Relaxed structures: SbTeBr

In SbTeBr, a fraction x of the Sb atoms was replaced by Bi. Every composition used one cell of 12 atoms with 4 of these sites, and the atoms and the lattice relaxed.

SbTeBr (P21/m), relaxed in r2SCAN+D3(BJ) (our DFT code):
{"group": "P2_1/m", "cell": {"a": 7.186, "b": 4.179, "c": 7.26, "beta": 110.54}, "sites": [["Br", "2e", 0.4915, 0.25, 0.2277], ["Sb", "2e", 0.2409, 0.25, 0.4976], ["Te", "2e", 0.0079, 0.25, 0.7583]]}

SbTeBr (P21/m), relaxed in rVV10 (our DFT code):
{"group": "P2_1/m", "cell": {"a": 7.177, "b": 4.245, "c": 7.359, "beta": 111.18}, "sites": [["Br", "2e", 0.2241, 0.25, 0.4871], ["Sb", "2e", 0.495, 0.25, 0.2392], ["Te", "2e", 0.2311, 0.75, 0.9878]]}

SbTeBr (P21/m), relaxed in vdW-DF3-opt2 (Quantum ESPRESSO):
{"group": "P2_1/m", "cell": {"a": 7.164, "b": 4.179, "c": 7.233, "beta": 110.73}, "sites": [["Br", "2e", 0.2256, 0.25, 0.4892], ["Sb", "2e", 0.495, 0.25, 0.2396], ["Te", "2e", 0.2325, 0.75, 0.9884]]}

SbTeBr (P21/m), relaxed in HSE06+D3(BJ) (our DFT code):
{"group": "P2_1/m", "cell": {"a": 7.043, "b": 4.11, "c": 7.049, "beta": 110.57}, "sites": [["Br", "2e", 0.4897, 0.25, 0.2188], ["Sb", "2e", 0.2433, 0.25, 0.4987], ["Te", "2e", 0.0086, 0.25, 0.7649]]}

SbTeBr (P21/m), relaxed in LDA (CP2K):
{"group": "P2_1/m", "cell": {"a": 7.027, "b": 4.138, "c": 7.153, "beta": 111.16}, "sites": [["Br", "2e", 0.2228, 0.25, 0.4871], ["Sb", "2e", 0.4957, 0.25, 0.2406], ["Te", "2e", 0.2308, 0.75, 0.9874]]}

BiSb3Te4Br4 (Cm), relaxed in rVV10 (our DFT code):
{"group": "Cm", "cell": {"a": 14.354, "b": 8.543, "c": 8.242, "beta": 123.03}, "sites": [["Bi", "2a", 0.0004, 0.5, 0.752], ["Br", "2a", 0.244, 0.5, 0.5121], ["Br", "2a", 0.2446, 0, 0.5137], ["Br", "4b", 0.0064, 0.2517, 0.4871], ["Sb", "2a", 0.0027, 0, 0.765], ["Sb", "4b", 0.2456, 0.2513, 0.2358], ["Te", "2a", 0.2528, 0, 0.9879], ["Te", "2a", 0.2578, 0.5, 0.993], ["Te", "4b", 0.4969, 0.2544, 0.0152]]}

BiSb3Te4Br4 (Cm), relaxed in HSE06+D3(BJ) (our DFT code):
{"group": "Cm", "cell": {"a": 14.076, "b": 8.274, "c": 8.059, "beta": 124.15}, "sites": [["Bi", "2a", 0.0001, 0.5, 0.7479], ["Br", "2a", 0.2405, 0.5, 0.509], ["Br", "2a", 0.2426, 0, 0.5128], ["Br", "4b", 0.0095, 0.2521, 0.4894], ["Sb", "2a", 0.0022, 0, 0.7629], ["Sb", "4b", 0.2455, 0.2517, 0.238], ["Te", "2a", 0.2522, 0, 0.9904], ["Te", "2a", 0.2584, 0.5, 0.9967], ["Te", "4b", 0.4969, 0.2546, 0.0128]]}

BiSbTe2Br2 (Pm), relaxed in r2SCAN+D3(BJ) (our DFT code):
{"group": "Pm", "cell": {"a": 7.249, "b": 4.225, "c": 7.346, "beta": 110.68}, "sites": [["Bi", "1b", 0.5056, 0.5, 0.7532], ["Br", "1a", 0.2317, 0, 0.4958], ["Br", "1b", 0.766, 0.5, 0.5122], ["Sb", "1a", 0.4941, 0, 0.2286], ["Te", "1a", 0.7651, 0, 0.0155], ["Te", "1b", 0.2374, 0.5, 0.9948]]}

BiSbTe2Br2 (Pm), relaxed in rVV10 (our DFT code):
{"group": "Pm", "cell": {"a": 7.176, "b": 4.293, "c": 7.468, "beta": 111.26}, "sites": [["Bi", "1b", 0.5056, 0.5, 0.7556], ["Br", "1a", 0.2254, 0, 0.4891], ["Br", "1b", 0.7726, 0.5, 0.5128], ["Sb", "1a", 0.4941, 0, 0.2317], ["Te", "1a", 0.7741, 0, 0.0184], ["Te", "1b", 0.2283, 0.5, 0.9924]]}

BiSbTe2Br2 (Pm), relaxed in vdW-DF3-opt2 (Quantum ESPRESSO):
{"group": "Pm", "cell": {"a": 7.165, "b": 4.227, "c": 7.353, "beta": 110.82}, "sites": [["Bi", "1b", 0.506, 0.5, 0.7566], ["Br", "1a", 0.2281, 0, 0.4908], ["Br", "1b", 0.7697, 0.5, 0.51], ["Sb", "1a", 0.4937, 0, 0.2321], ["Te", "1a", 0.7728, 0, 0.018], ["Te", "1b", 0.2296, 0.5, 0.9926]]}

BiSbTe2Br2 (Pm), relaxed in HSE06+D3(BJ) (our DFT code):
{"group": "Pm", "cell": {"a": 7.027, "b": 4.157, "c": 7.202, "beta": 110.68}, "sites": [["Bi", "1b", 0.5045, 0.5, 0.7526], ["Br", "1a", 0.2222, 0, 0.492], ["Br", "1b", 0.775, 0.5, 0.5117], ["Sb", "1a", 0.4953, 0, 0.2321], ["Te", "1a", 0.7726, 0, 0.0167], ["Te", "1b", 0.2304, 0.5, 0.9949]]}

BiSbTe2Br2 (Pm), relaxed in LDA (CP2K):
{"group": "Pm", "cell": {"a": 7.035, "b": 4.183, "c": 7.264, "beta": 111.3}, "sites": [["Bi", "1b", 0.5052, 0.5, 0.7581], ["Br", "1a", 0.2249, 0, 0.485], ["Br", "1b", 0.7728, 0.5, 0.51], ["Sb", "1a", 0.4947, 0, 0.236], ["Te", "1a", 0.7742, 0, 0.0192], ["Te", "1b", 0.2283, 0.5, 0.9917]]}

Bi3SbTe4Br4 (Cm), relaxed in rVV10 (our DFT code):
{"group": "Cm", "cell": {"a": 14.368, "b": 8.643, "c": 8.292, "beta": 122.42}, "sites": [["Bi", "2a", 0.496, 0, 0.2399], ["Bi", "4b", 0.2518, 0.2487, 0.7591], ["Br", "2a", 0.2546, 0.5, 0.4875], ["Br", "2a", 0.2565, 0, 0.4903], ["Br", "4b", 0.4958, 0.2466, 0.513], ["Sb", "2a", 0.4939, 0.5, 0.228], ["Te", "2a", 0.2425, 0, 0.0131], ["Te", "2a", 0.2478, 0.5, 0.0181], ["Te", "4b", 0.0069, 0.2448, 0.9895]]}

Bi3SbTe4Br4 (Cm), relaxed in HSE06+D3(BJ) (our DFT code):
{"group": "Cm", "cell": {"a": 14.049, "b": 8.38, "c": 8.113, "beta": 123.17}, "sites": [["Bi", "2a", 0.4953, 0, 0.2409], ["Bi", "4b", 0.2514, 0.2482, 0.7574], ["Br", "2a", 0.2559, 0.5, 0.4887], ["Br", "2a", 0.2598, 0, 0.4939], ["Br", "4b", 0.4943, 0.2456, 0.512], ["Sb", "2a", 0.4935, 0.5, 0.2272], ["Te", "2a", 0.2413, 0, 0.0107], ["Te", "2a", 0.248, 0.5, 0.0167], ["Te", "4b", 0.0073, 0.2445, 0.9915]]}

BiTeBr (P21/m), relaxed in r2SCAN+D3(BJ) (our DFT code):
{"group": "P2_1/m", "cell": {"a": 7.254, "b": 4.281, "c": 7.458, "beta": 110.86}, "sites": [["Bi", "2e", 0.4928, 0.25, 0.235], ["Br", "2e", 0.24, 0.25, 0.4925], ["Te", "2e", 0.2308, 0.75, 0.9885]]}

BiTeBr (P21/m), relaxed in vdW-DF3-opt2 (Quantum ESPRESSO):
{"group": "P2_1/m", "cell": {"a": 7.175, "b": 4.278, "c": 7.455, "beta": 110.97}, "sites": [["Bi", "2e", 0.4929, 0.25, 0.2357], ["Br", "2e", 0.2342, 0.25, 0.4912], ["Te", "2e", 0.2239, 0.75, 0.9865]]}

BiTeBr (P21/m), relaxed in HSE06+D3(BJ) (our DFT code):
{"group": "P2_1/m", "cell": {"a": 7.016, "b": 4.213, "c": 7.324, "beta": 110.88}, "sites": [["Bi", "2e", 0.4946, 0.25, 0.2371], ["Br", "2e", 0.229, 0.25, 0.4904], ["Te", "2e", 0.2231, 0.75, 0.9883]]}

BiTeBr (P21/m), relaxed in LDA (CP2K):
{"group": "P2_1/m", "cell": {"a": 7.051, "b": 4.229, "c": 7.364, "beta": 111.5}, "sites": [["Bi", "2e", 0.4941, 0.25, 0.2375], ["Br", "2e", 0.2294, 0.25, 0.4874], ["Te", "2e", 0.2233, 0.75, 0.9853]]}
